Relaxed structures: La2TaNbO8

A uniaxial stress strained La2TaNbO8 along [001]. Positive strain is tensile. Indices refer to the conventional cell of the ordered crystal (P2). The atoms and the rest of the lattice relaxed, so that the only stress is the imposed one.

La2TaNbO8 (P2), -1% uniaxial strain along [001], relaxed in PBEsol (Quantum ESPRESSO):
{"group": "P2", "cell": {"a": 5.306, "b": 5.687, "c": 5.402, "beta": 96.6}, "sites": [["La", "1a", 0, 0.7644, 0], ["La", "1b", 0, 0.2378, 0.5], ["Nb", "1d", 0.5, 0.6857, 0.5], ["O", "2e", 0.2584, 0.9008, 0.3666], ["O", "2e", 0.259, 0.097, 0.8638], ["O", "2e", 0.2754, 0.4406, 0.241], ["O", "2e", 0.2791, 0.5586, 0.7431], ["Ta", "1c", 0.5, 0.3179, 0]]}

La2TaNbO8 (P2), -0.5% uniaxial strain along [001], relaxed in PBEsol (Quantum ESPRESSO):
{"group": "P2", "cell": {"a": 5.298, "b": 5.676, "c": 5.429, "beta": 96.71}, "sites": [["La", "1a", 0, 0.7645, 0], ["La", "1b", 0, 0.2378, 0.5], ["Nb", "1d", 0.5, 0.6855, 0.5], ["O", "2e", 0.2583, 0.901, 0.3665], ["O", "2e", 0.2589, 0.0968, 0.8637], ["O", "2e", 0.2751, 0.4404, 0.2401], ["O", "2e", 0.2788, 0.5588, 0.7423], ["Ta", "1c", 0.5, 0.3181, 0]]}

La2TaNbO8 (P2), +0.5% uniaxial strain along [001], relaxed in PBEsol (Quantum ESPRESSO):
{"group": "P2", "cell": {"a": 5.284, "b": 5.654, "c": 5.483, "beta": 96.9}, "sites": [["La", "1a", 0, 0.7647, 0], ["La", "1b", 0, 0.2378, 0.5], ["Nb", "1d", 0.5, 0.6851, 0.5], ["O", "2e", 0.2581, 0.9013, 0.3664], ["O", "2e", 0.2588, 0.0965, 0.8635], ["O", "2e", 0.2745, 0.4399, 0.2384], ["O", "2e", 0.2784, 0.5592, 0.7408], ["Ta", "1c", 0.5, 0.3185, 0]]}

La2TaNbO8 (P2), +1% uniaxial strain along [001], relaxed in PBEsol (Quantum ESPRESSO):
{"group": "P2", "cell": {"a": 5.277, "b": 5.644, "c": 5.511, "beta": 97.0}, "sites": [["La", "1a", 0, 0.7648, 0], ["La", "1b", 0, 0.2378, 0.5], ["Nb", "1d", 0.5, 0.6849, 0.5], ["O", "2e", 0.258, 0.9015, 0.3663], ["O", "2e", 0.2587, 0.0963, 0.8634], ["O", "2e", 0.2741, 0.4397, 0.2376], ["O", "2e", 0.2781, 0.5594, 0.7401], ["Ta", "1c", 0.5, 0.3187, 0]]}

La2TaNbO8 (P2), +1% uniaxial strain along [001], relaxed in r2SCAN (VASP):
{"group": "P2", "cell": {"a": 5.295, "b": 5.69, "c": 5.541, "beta": 96.39}, "sites": [["La", "1a", 0, 0.7646, 0], ["La", "1b", 0, 0.2379, 0.5], ["Nb", "1d", 0.5, 0.6875, 0.5], ["O", "2e", 0.2601, 0.9001, 0.364], ["O", "2e", 0.2613, 0.0978, 0.8611], ["O", "2e", 0.2743, 0.4377, 0.2362], ["O", "2e", 0.2788, 0.5613, 0.7389], ["Ta", "1c", 0.5, 0.3161, 0]]}

La2TaNbO8 (P2), +1% uniaxial strain along [001], other dimensions held, relaxed in PBEsol (Quantum ESPRESSO):
{"group": "P2", "cell": {"a": 5.288, "b": 5.666, "c": 5.511, "beta": 96.87}, "sites": [["La", "1a", 0, 0.7648, 0], ["La", "1b", 0, 0.2377, 0.5], ["Nb", "1d", 0.5, 0.6847, 0.5], ["O", "2e", 0.258, 0.9002, 0.3667], ["O", "2e", 0.2586, 0.0976, 0.8637], ["O", "2e", 0.2745, 0.4395, 0.2381], ["O", "2e", 0.2785, 0.5596, 0.7407], ["Ta", "1c", 0.5, 0.3189, 0]]}
